Relaxed structures: ZnSnP2

In ZnSnP2, every P atom was replaced by N, As or Sb. Each began in the structure of ZnSnP2, and the atoms and the lattice relaxed within its symmetry.

ZnSnAs2 (I-42d), relaxed in r2SCAN:
{"group": "I-42d", "cell": {"a": 5.864, "c": 11.768}, "sites": [["As", "8d", 0.2268, 0.75, 0.125], ["Sn", "4b", 0, 0, 0.5], ["Zn", "4a", 0, 0, 0]]}

ZnSnAs2 (I-42d), held on the lattice of ZnSnP2, relaxed in r2SCAN:
{"group": "I-42d", "cell": {"a": 5.651, "c": 11.326}, "sites": [["As", "8d", 0.2231, 0.75, 0.125], ["Sn", "4b", 0, 0, 0.5], ["Zn", "4a", 0, 0, 0]]}

ZnSnAs2 (I-42d), held on the lattice of ZnSnP2, relaxed in PBEsol:
{"group": "I-42d", "cell": {"a": 5.622, "c": 11.281}, "sites": [["As", "8d", 0.2208, 0.75, 0.125], ["Sn", "4b", 0, 0, 0.5], ["Zn", "4a", 0, 0, 0]]}
